Relaxed structures: FeAlGe

The amount of Ga in FeAlGe was varied, by putting it in place of one Al atom in cells of 24 and 12 atoms. In each cell the atoms and the lattice relaxed.

FeAlGe (P42/mmc), relaxed in HSE12:
{"group": "P4_2/mmc", "cell": {"a": 3.979, "c": 5.313}, "sites": [["Al", "2c", 0, 0.5, 0], ["Fe", "2e", 0, 0, 0.25], ["Ge", "2d", 0, 0.5, 0.5]]}

Ga substituting for Al in FeAlGe (P42/mmc), 12.5% Ga, relaxed in r2SCAN:
{"group": "Immm", "cell": {"a": 8.026, "b": 8.042, "c": 10.73}, "sites": [["Al", "2b", 0, 0.5, 0.5], ["Al", "2c", 0, 0, 0.5], ["Al", "2d", 0, 0.5, 0], ["Al", "8k", 0.25, 0.25, 0.25], ["Fe", "8m", 0.2488, 0, 0.1244], ["Fe", "8m", 0.2496, 0.5, 0.1252], ["Ga", "2a", 0, 0, 0], ["Ge", "4i", 0, 0, 0.252], ["Ge", "4j", 0, 0.5, 0.2508], ["Ge", "8n", 0.2448, 0.2486, 0.5]]}

Ga substituting for Al in FeAlGe (P42/mmc), 12.5% Ga, relaxed in PBEsol:
{"group": "Immm", "cell": {"a": 8.01, "b": 8.025, "c": 10.721}, "sites": [["Al", "2b", 0, 0.5, 0.5], ["Al", "2c", 0, 0, 0.5], ["Al", "2d", 0, 0.5, 0], ["Al", "8k", 0.25, 0.25, 0.25], ["Fe", "8m", 0.2485, 0, 0.1244], ["Fe", "8m", 0.2495, 0.5, 0.1252], ["Ga", "2a", 0, 0, 0], ["Ge", "4i", 0, 0, 0.2518], ["Ge", "4j", 0, 0.5, 0.2508], ["Ge", "8n", 0.2448, 0.2487, 0.5]]}

Ga substituting for Al in FeAlGe (P42/mmc), 12.5% Ga, relaxed in r2SCAN+rVV10:
{"group": "Immm", "cell": {"a": 8.005, "b": 8.022, "c": 10.712}, "sites": [["Al", "2b", 0, 0.5, 0.5], ["Al", "2c", 0, 0, 0.5], ["Al", "2d", 0, 0.5, 0], ["Al", "8k", 0.25, 0.25, 0.25], ["Fe", "8m", 0.2487, 0, 0.1244], ["Fe", "8m", 0.2495, 0.5, 0.1252], ["Ga", "2a", 0, 0, 0], ["Ge", "4i", 0, 0, 0.252], ["Ge", "4j", 0, 0.5, 0.2509], ["Ge", "8n", 0.2451, 0.2486, 0.5]]}

Ga substituting for Al in FeAlGe (P42/mmc), 12.5% Ga, relaxed in HSE06:
{"group": "Immm", "cell": {"a": 7.98, "b": 7.989, "c": 10.677}, "sites": [["Al", "2b", 0, 0.5, 0.5], ["Al", "2c", 0, 0, 0.5], ["Al", "2d", 0, 0.5, 0], ["Al", "8k", 0.25, 0.25, 0.25], ["Fe", "8m", 0.2496, 0, 0.1245], ["Fe", "8m", 0.2499, 0.5, 0.125], ["Ga", "2a", 0, 0, 0], ["Ge", "4i", 0, 0, 0.2523], ["Ge", "4j", 0, 0.5, 0.251], ["Ge", "8n", 0.2446, 0.2488, 0.5]]}

Ga substituting for Al in FeAlGe (P42/mmc), 12.5% Ga, relaxed in HSE12:
{"group": "Immm", "cell": {"a": 7.957, "b": 7.966, "c": 10.639}, "sites": [["Al", "2b", 0, 0.5, 0.5], ["Al", "2c", 0, 0, 0.5], ["Al", "2d", 0, 0.5, 0], ["Al", "8k", 0.25, 0.25, 0.25], ["Fe", "8m", 0.2497, 0, 0.1244], ["Fe", "8m", 0.2499, 0, 0.375], ["Ga", "2a", 0, 0, 0], ["Ge", "4i", 0, 0, 0.2527], ["Ge", "4j", 0, 0.5, 0.2513], ["Ge", "8n", 0.2442, 0.2487, 0.5]]}

Ga substituting for Al in FeAlGe (P42/mmc), 25% Ga, relaxed in r2SCAN:
{"group": "Fmmm", "cell": {"a": 8.02, "b": 8.046, "c": 10.742}, "sites": [["Al", "4b", 0, 0, 0.5], ["Al", "8f", 0.25, 0.25, 0.25], ["Fe", "16n", 0.2484, 0, 0.1245], ["Ga", "4a", 0, 0, 0], ["Ge", "8e", 0.25, 0.25, 0], ["Ge", "8i", 0, 0, 0.2531]]}

Ga substituting for Al in FeAlGe (P42/mmc), 25% Ga, relaxed in PBEsol:
{"group": "Fmmm", "cell": {"a": 8.001, "b": 8.028, "c": 10.732}, "sites": [["Al", "4b", 0, 0, 0.5], ["Al", "8f", 0.25, 0.25, 0.25], ["Fe", "16n", 0.2481, 0, 0.1246], ["Ga", "4a", 0, 0, 0], ["Ge", "8e", 0.25, 0.25, 0], ["Ge", "8i", 0, 0, 0.2528]]}

Ga substituting for Al in FeAlGe (P42/mmc), 25% Ga, relaxed in r2SCAN+rVV10:
{"group": "Fmmm", "cell": {"a": 7.998, "b": 8.025, "c": 10.724}, "sites": [["Al", "4b", 0, 0, 0.5], ["Al", "8f", 0.25, 0.25, 0.25], ["Fe", "16n", 0.2483, 0, 0.1245], ["Ga", "4a", 0, 0, 0], ["Ge", "8e", 0.25, 0.25, 0], ["Ge", "8i", 0, 0, 0.2531]]}

Ga substituting for Al in FeAlGe (P42/mmc), 25% Ga, relaxed in HSE06:
{"group": "Fmmm", "cell": {"a": 7.984, "b": 7.995, "c": 10.681}, "sites": [["Al", "4b", 0, 0, 0.5], ["Al", "8f", 0.25, 0.25, 0.25], ["Fe", "16n", 0.2493, 0, 0.1245], ["Ga", "4a", 0, 0, 0], ["Ge", "8e", 0.25, 0.25, 0], ["Ge", "8i", 0, 0, 0.2534]]}

Ga substituting for Al in FeAlGe (P42/mmc), 25% Ga, relaxed in HSE12:
{"group": "Fmmm", "cell": {"a": 7.964, "b": 7.969, "c": 10.641}, "sites": [["Al", "4b", 0, 0, 0.5], ["Al", "8f", 0.25, 0.25, 0.25], ["Fe", "16n", 0.2496, 0, 0.1244], ["Ga", "4a", 0, 0, 0], ["Ge", "8e", 0.25, 0.25, 0], ["Ge", "8i", 0, 0, 0.2536]]}
